Relaxed structures: PtTe

The amount of P in strained PtTe was varied, by putting it in place of one Te atom in cells of 28, 16 and 8 atoms. In each cell the atoms and the lattice normal to the strained plane relaxed.

PtTe (R-3m), under +1% of biaxial strain in the (0001) plane, relaxed in rev-vdW-DF2 (VASP):
{"group": "R-3m", "cell": {"a": 4.026, "c": 19.948}, "sites": [["Pt", "6c", 0, 0, 0.3697], ["Te", "6c", 0, 0, 0.0981]]}

P substituting for Te in PtTe (R-3m), under +1% of biaxial strain in the (0001) plane, 7.14% P, relaxed in rev-vdW-DF2 (VASP):
{"group": "R3", "cell": {"a": 10.65, "c": 19.801}, "sites": [["P", "3a", 0, 0, 0.5022], ["Pt", "3a", 0, 0, 0.0597], ["Pt", "3a", 0, 0, 0.799], ["Pt", "9b", 0.0432, 0.8052, 0.7269], ["Pt", "9b", 0.0445, 0.8174, 0.4686], ["Pt", "9b", 0.141, 0.4286, 0.059], ["Pt", "9b", 0.1446, 0.4274, 0.7989], ["Te", "3a", 0, 0, 0.3291], ["Te", "9b", 0.0483, 0.8099, 0.9974], ["Te", "9b", 0.0516, 0.8111, 0.1945], ["Te", "9b", 0.1419, 0.4321, 0.3305], ["Te", "9b", 0.1429, 0.4267, 0.5277]]}

P substituting for Te in PtTe (R-3m), under +1% of biaxial strain in the (0001) plane, 12.5% P, relaxed in rev-vdW-DF2 (VASP):
{"group": "R3m", "cell": {"a": 8.051, "c": 19.772}, "sites": [["P", "3a", 0, 0, 0.4283], ["Pt", "3a", 0, 0, 0.13], ["Pt", "3a", 0, 0, 0.8649], ["Pt", "9b", 0.013, 0.5065, 0.1256], ["Pt", "9b", 0.168, 0.336, 0.2029], ["Te", "3a", 0, 0, 0.6022], ["Te", "9b", 0.0018, 0.5009, 0.5967], ["Te", "9b", 0.1671, 0.3343, 0.733]]}

P substituting for Te in PtTe (R-3m), under +1% of biaxial strain in the (0001) plane, 25% P, relaxed in rev-vdW-DF2 (VASP):
8
Lattice="-2.0128 3.4862 -0.314 2.0128 3.4862 -0.0001 -0.9662 -1.7659 -12.6438" pbc="T T T"
Pt -1.508 0.87 -11.953
Te 0.415 2.084 -10.689
P 0.16 2.231 -8.057
Pt -1.895 3.418 -7.69
Pt 0.001 4.647 -6.064
Te -0.094 2.378 -4.691
Te -0.338 0.194 -1.899
Pt -0.43 4.895 -0.883
